Computed properties of NaIO2Br2 (Cmcm)

NaIO2Br2 was built from NaIO2F2 (Cmcm) by replacing F by Br.

We optimised the atoms and lattice with plane-wave PBEsol in Quantum ESPRESSO, keeping the symmetry. We then ran the hybrid HSE06@PBE (GPAW) on the result. For comparison we relaxed it with the machine-learned potential SevenNet-0.

Computing times, on virtual CPUs of a shared Intel Xeon server
Method | k-points | One run
PBEsol (Quantum ESPRESSO) | 4×4×3 | 4.4 min on 2 CPUs
LAK (VASP) | 4×4×3 | not given
HSE06@PBE (GPAW) | 2×2×2 | not given
SevenNet-0 | n/a | under 1 s on 1 CPU
One run is the wall time to compute the 12-atom cell from scratch, at fixed geometry with those k-points, plus any analysis of its bands, orbitals and charges, which differs between methods.

A machine-learned potential finds that this structure, once disturbed, distorts and gains at least 12 meV per atom. Spin-orbit coupling is left out of the properties listed below, though the crystal holds I. The formation energy's elemental references include the Br2 molecule and the I2 molecule.

The crystal is orthorhombic (Cmcm). Its primitive cell in POSCAR format:
NaIO2Br2
1.0
0 4.5088 -3.8837
0 4.5088 3.8837
8.9252 0 0
O Br Na I
4 4 2 2
Direct
0.2837 0.7163 0.0848
0.2837 0.7163 0.4152
0.7163 0.2837 0.9152
0.7163 0.2837 0.5848
0.2828 0.1124 0.75
0.8876 0.7172 0.75
0.1124 0.2828 0.25
0.7172 0.8876 0.25
0 0 0
0 0 0.5
0.4158 0.5842 0.25
0.5842 0.4158 0.75

At 0 K, SevenNet-0 finds no imaginary vibration in a supercell of 48 atoms.

Property | PBEsol | HSE06@PBE | SevenNet-0
Band gap (eV) | 2.00 | 2.99 | n/a
Formation energy (eV/atom) | −0.744 | n/a | −0.728
Volume per atom (Å³) | 26.05 | n/a | 27.53
Bulk modulus (GPa) | n/a | n/a | 12

In PBEsol the gap is indirect; the valence edge is mainly Br p; the conduction edge is mainly I p, Br p and O p. Local-orbital vdW-DF2 in the program SIESTA has no result, as it relaxes the crystal to another structure.